Crystal record: Mg5S3Te2 (I-4m2)

This crystal was built from Cd5S3Te2 (I-4m2; itself made from CdS by substitution) by replacing Cd by Mg.

Method
r2SCAN: meta-GGA DFT (our DFT code), gave the structure
HSE06: hybrid DFT (VASP), at the r2SCAN geometry
PBEsol: plane-wave DFT (our DFT code), relaxed for itself
MACE-MPA-0: machine-learned potential, relaxed for itself

Computing times, on virtual CPUs of a shared AMD EPYC server
Method | k-points | One run
r2SCAN (our DFT code) | 6×6×6 | 70 s on 1 CPU
PBEsol (our DFT code) | 6×6×6 | 39 s on 1 CPU
LAK (VASP) | 6×6×6 | not given
MVS (VASP) | 6×6×6 | not given
r2SCANh (VASP) | 4×4×4 | not given
HSE06 (VASP) | 4×4×4 | not given
MACE-MPA-0 | n/a | under 1 s on 1 CPU
One run is the wall time to compute the 10-atom cell from scratch, at fixed geometry with those k-points, plus any analysis of its bands, orbitals and charges, which differs between methods.

Spin-orbit coupling is left out of the properties listed below, though the crystal holds Te. The formation energy's elemental references include the S8 molecule.

Properties
Band gap (eV): r2SCAN gives 2.59, HSE06 gives 2.85, PBEsol gives 1.94
Formation energy (eV/atom): r2SCAN gives −1.383, PBEsol gives −1.149, MACE-MPA-0 gives −1.179
Volume per atom (Å³): r2SCAN gives 26.62, PBEsol gives 26.35, MACE-MPA-0 gives 27.50
Mean static permittivity: PBEsol gives 7.6
Bulk modulus (GPa): PBEsol gives 47, MACE-MPA-0 gives 47
Harmonic-mean electron mass (m_e): r2SCAN gives 0.282, PBEsol gives 0.231
Harmonic-mean hole mass (m_e): r2SCAN gives 0.73, PBEsol gives 0.71

In r2SCAN the gap is indirect; the valence edge is mainly Te p.

Stability
At 0 K, r2SCAN finds no imaginary vibration at the zone centre.

Structure
data_Mg5S3Te2
_symmetry_space_group_name_H-M 'I-4m2'
_symmetry_Int_Tables_number 119
_cell_length_a 4.278
_cell_length_b 4.278
_cell_length_c 29.088
_cell_angle_alpha 90
_cell_angle_beta 90
_cell_angle_gamma 90
loop_
_atom_site_label
_atom_site_fract_x
_atom_site_fract_y
_atom_site_fract_z
S1 0 0.5 0.1635
S2 0.5 0 0.25
Mg1 0 0 0
Mg2 0 0 0.3808
Mg3 0 0 0.207
Te1 0.5 0 0.0597